Al4Sb3As (P21)

Al4Sb3As was modelled from GaAs (Pa-3) by replacing Ga by Al, then replacing 75% of the As by Sb in an ordered pattern.

How was it computed?
Structure relaxed by r2SCAN in our DFT code. Also run on that structure: the hybrid HSE06 (VASP). Relaxed separately: PBEsol (our DFT code).

Computing times, on virtual CPUs of a shared AMD EPYC server
Method | k-points | One run
r2SCAN (our DFT code) | 4×4×4 | 2.4 min on 1 CPU
PBEsol (our DFT code) | 4×4×4 | 95 s on 1 CPU
r2SCAN+D4 (our DFT code) | 4×4×4 | 1.7 min on 4 CPUs
HSE06 (VASP) | 2×2×2 | not given
HSE03 (VASP) | 2×2×2 | not given
One run is the wall time to compute the 16-atom cell from scratch, at fixed geometry with those k-points, plus any analysis of its bands, orbitals and charges, which differs between methods.

Spin-orbit coupling is left out of the properties listed below, though the crystal holds Sb.

Where are the atoms?
{"space_group": "P21 (No. 4)", "abc_angstrom": [7.413, 7.413, 7.414], "angles": [90, 90.05, 90], "sites": [["Al", "2a", 0.8348, 0.3301, 0.4132], ["Al", "2a", 0.1655, 0.6552, 0.1135], ["Al", "2a", 0.3399, 0.1551, 0.0889], ["Al", "2a", 0.3617, 0.3538, 0.5858], ["As", "2a", 0.6383, 0.1456, 0.6029], ["Sb", "2a", 0.6413, 0.3532, 0.1073], ["Sb", "2a", 0.1413, 0.3644, 0.8851], ["Sb", "2a", 0.1476, 0.1426, 0.3971]]}

What does the calculation predict?
Property | r2SCAN | HSE06 | PBEsol
Band gap (eV) | 0.26 | 0.42 | 0.00
Formation energy (eV/atom) | −0.195 | n/a | −0.090
Volume per atom (Å³) | 25.46 | n/a | 24.94
Bulk modulus (GPa) | n/a | n/a | 56

The r2SCAN gap is so narrow that the bands may be crossed or inverted.

What is known of its stability?
At 0 K, r2SCAN finds no imaginary vibration at the zone centre. Its r2SCAN energy of mixing from AlAs and AlSb in the Pa-3 structure is +20 meV/atom.